LaMn2AlGaGe (P4mm)

LaMn2AlGaGe was modelled from LaMn2Al2C (P4/mmm) by replacing 50% of the Al by Ga in an ordered pattern, then replacing C by Ge.

Our DFT code relaxed the cell in PBEsol, with our DFT code's soft PAW datasets, plane waves to 420 eV, Gaussian smearing of 0.1 eV. A copy was also relaxed with the hybrid HSE06 (our DFT code) and r2SCAN (our DFT code).

Computing times, on virtual CPUs of a shared AMD EPYC server
Method | k-points | One run
PBEsol (our DFT code) | 10×10×7 | 1.8 min on 1 CPU
r2SCAN (our DFT code) | 10×10×7 | 1.8 min on 1 CPU
HSE06 (our DFT code) | 8×8×6 | 94 s on 12 CPUs
PBEsol+DMFT (w2dynamics) | 10×10×8 | not given
One run is the wall time to compute the 6-atom cell from scratch, at fixed geometry with those k-points, plus any analysis of its bands, orbitals and charges, which differs between methods. DMFT's k-points and times are for primitive cells, which can have fewer atoms, and one run covers its bands and all the iterations of its loop.

PBEsol: This metal's phonons change too much with the k-mesh or smearing to give. The formation energy's elemental references include antiferromagnetic fcc Mn. HSE06 tends to make a metal's bands too wide and its moments too large, so a GGA is often nearer to measurement. The density of states is a broadened average over interpolated bands, and can be 20% or more from the value at the Fermi level itself. Bulk LaMn2AlGaGe was computed with parallel spins. At its relaxed geometry under PBEsol, the lower of two antiparallel starts ends within 15 meV per magnetic atom, so the true order is left open. A review of the runs doubts the volume per atom and density of states from HSE06 (our DFT code), as this method may have relaxed the cell to another structure than the given one.

data_LaMn2AlGaGe
_symmetry_space_group_name_H-M 'P4mm'
_symmetry_Int_Tables_number 99
_cell_length_a 4.232
_cell_length_b 4.232
_cell_length_c 5.988
_cell_angle_alpha 90
_cell_angle_beta 90
_cell_angle_gamma 90
loop_
_atom_site_label
_atom_site_fract_x
_atom_site_fract_y
_atom_site_fract_z
Ge1 0 0 0.5821
Ga1 0.5 0.5 0.2285
Al1 0.5 0.5 0.7144
Mn1 0 0.5 0.4557
La1 0 0 0.0636

Property | PBEsol | HSE06 | r2SCAN
Formation energy (eV/atom) | −0.177 | n/a | n/a
Spin moment per atom (μB) | 0.24 | 1.49 | 1.02
Volume per atom (Å³) | 17.87 | n/a | n/a
Density of states at E_F (states/eV per atom) | 0.76 | 0.20 | 0.45

It has no band gap in PBEsol, and the states at the Fermi level are mainly Mn d. It has none in HSE06 either. Local-orbital LDA in the program CP2K has no result, as it didn't converge within the allowed steps. r2SCAN-L in the program VASP has no result, as it failed a test of convergence. Dynamical mean-field theory (PBEsol+DMFT in w2dynamics; U = 6 eV and J = 0.76 eV on Mn d; no 4f states) describes the paramagnet at 600 K. Such results depend on U and J. The paramagnet is a metal whose quasiparticles are damped, so its mass enhancement is rough. It has a mass enhancement of 2.7 and unscreened d moments of up to 1.3 μB.

At 0 K, PBEsol finds it unstable, with imaginary vibration at the zone centre (down to 60i cm⁻¹).